Relaxed structures: InAu2Bi

In InAu2Bi, one In atom in 8 was replaced by Al or Cd. All runs used one cell of 32 atoms, in which the atoms and the lattice relaxed.

Al substituting for In in InAu2Bi (P-6m2), 1 in 8, relaxed in r2SCAN (VASP):
{"group": "P-6m2", "cell": {"a": 8.864, "c": 11.244}, "sites": [["Al", "1a", 0, 0, 0], ["Au", "2h", "1/3", "2/3", 0.1221], ["Au", "2h", "1/3", "2/3", 0.3797], ["Au", "6n", 0.312, 0.156, 0.1197], ["Au", "6n", 0.3385, 0.1692, 0.377], ["Bi", "2i", "2/3", "1/3", 0.2396], ["Bi", "6n", 0.167, 0.3339, 0.2526], ["In", "1b", 0, 0, 0.5], ["In", "3j", 0.5008, 0.0016, 0], ["In", "3k", 0.5017, 0.0033, 0.5]]}

Al substituting for In in InAu2Bi (P-6m2), 1 in 8, relaxed in PBEsol (VASP):
{"group": "P-6m2", "cell": {"a": 8.808, "c": 11.112}, "sites": [["Al", "1a", 0, 0, 0], ["Au", "2h", "1/3", "2/3", 0.1224], ["Au", "2h", "1/3", "2/3", 0.3792], ["Au", "6n", 0.3137, 0.1569, 0.1203], ["Au", "6n", 0.3385, 0.1692, 0.3769], ["Bi", "2i", "2/3", "1/3", 0.2396], ["Bi", "6n", 0.167, 0.334, 0.2526], ["In", "1b", 0, 0, 0.5], ["In", "3j", 0.5009, 0.0017, 0], ["In", "3k", 0.5014, 0.0028, 0.5]]}

Cd substituting for In in InAu2Bi (P-6m2), 1 in 8, relaxed in r2SCAN (VASP):
{"group": "P-6m2", "cell": {"a": 8.889, "c": 11.253}, "sites": [["Au", "2h", "1/3", "2/3", 0.1219], ["Au", "2h", "1/3", "2/3", 0.3777], ["Au", "6n", 0.3335, 0.1668, 0.3784], ["Au", "6n", 0.335, 0.1675, 0.1215], ["Bi", "2i", "2/3", "1/3", 0.2517], ["Bi", "6n", 0.1657, 0.3314, 0.2482], ["Cd", "1a", 0, 0, 0], ["In", "1b", 0, 0, 0.5], ["In", "3j", 0.0006, 0.5003, 0], ["In", "3k", 0.0011, 0.5005, 0.5]]}

Cd substituting for In in InAu2Bi (P-6m2), 1 in 8, relaxed in PBEsol (VASP):
{"group": "P-6m2", "cell": {"a": 8.829, "c": 11.123}, "sites": [["Au", "2h", "1/3", "2/3", 0.1223], ["Au", "2h", "1/3", "2/3", 0.3774], ["Au", "6n", 0.3338, 0.1669, 0.378], ["Au", "6n", 0.3343, 0.1671, 0.1218], ["Bi", "2i", "2/3", "1/3", 0.2508], ["Bi", "6n", 0.1657, 0.3314, 0.2488], ["Cd", "1a", 0, 0, 0], ["In", "1b", 0, 0, 0.5], ["In", "3j", 0.0004, 0.5002, 0], ["In", "3k", 0.0009, 0.5005, 0.5]]}
